Na2PdH6 (Fm-3m)

The starting structure is a calculated one from the Alexandria database (agm002153642).

Our DFT code relaxed the cell in HSE06, with our DFT code's soft PAW datasets, plane waves to 420 eV, Gaussian smearing of 0.02 eV. A copy was also relaxed with r2SCAN (our DFT code), the machine-learned potential PET-OMat-S and r2SCAN+rVV10 (our DFT code).

Computing times, on virtual CPUs of a shared AMD EPYC server
Method | k-points | One run
HSE06 (our DFT code) | 7×7×7 | 31 s on 2 CPUs
HSE06 (VASP) | 3×3×3 | not given
r2SCAN (our DFT code) | 7×7×7 | 15 s on 1 CPU
r2SCAN+rVV10 (our DFT code) | 7×7×7 | 7.8 s on 1 CPU
r2SCAN-L (VASP) | 7×7×7 | not given
HSE12s (our DFT code) | 3×3×3 | 18 s on 1 CPU
PET-OMat-S | n/a | under 1 s on 1 CPU
One run is the wall time to compute the 9-atom cell from scratch, at fixed geometry with those k-points, plus any analysis of its bands, orbitals and charges, which differs between methods. Semilocal runs correct the energies, forces and stresses of HSE06 (VASP) and HSE12s (our DFT code) for a coarse k-mesh, and a single run's time leaves them out.

A review of the runs doubts the band gap from WC (GPAW), as the run may have ended in a false, metastable or unconverged electronic or spin state.

The crystal is cubic (Fm-3m). Its primitive cell in extended XYZ format, in Å:
9
Lattice="0 3.6549 3.6549 3.6549 0 3.6549 3.6549 3.6549 0" pbc="T T T"
H 1.619 3.655 3.655
H 5.691 3.655 3.655
H 3.655 1.619 3.655
H 3.655 5.691 3.655
H 3.655 3.655 1.619
H 3.655 3.655 5.691
Na 1.827 1.827 1.827
Na 5.482 5.482 5.482
Pd 0 0 0

Property | HSE06 | r2SCAN | PET-OMat-S | r2SCAN+rVV10
Band gap (eV) | 3.92 | 3.24 | n/a | 3.13
Formation energy (eV/atom) | −0.235 | −0.245 | −0.218 | −0.245
Volume per atom (Å³) | 10.85 | 10.67 | 10.93 | 10.42
Bulk modulus (GPa) | n/a | n/a | 22 | n/a
Harmonic-mean electron mass (m_e) | n/a | 0.430 | n/a | 0.420
Harmonic-mean hole mass (m_e) | n/a | 1.00 | n/a | 0.96
Shear modulus (GPa) | n/a | n/a | 14 | n/a

In HSE06 the gap is indirect. WC in the program GPAW disagrees on the band gap, giving 0.00 eV.

At 0 K, PBEsol in our DFT code finds no imaginary vibration at the zone centre.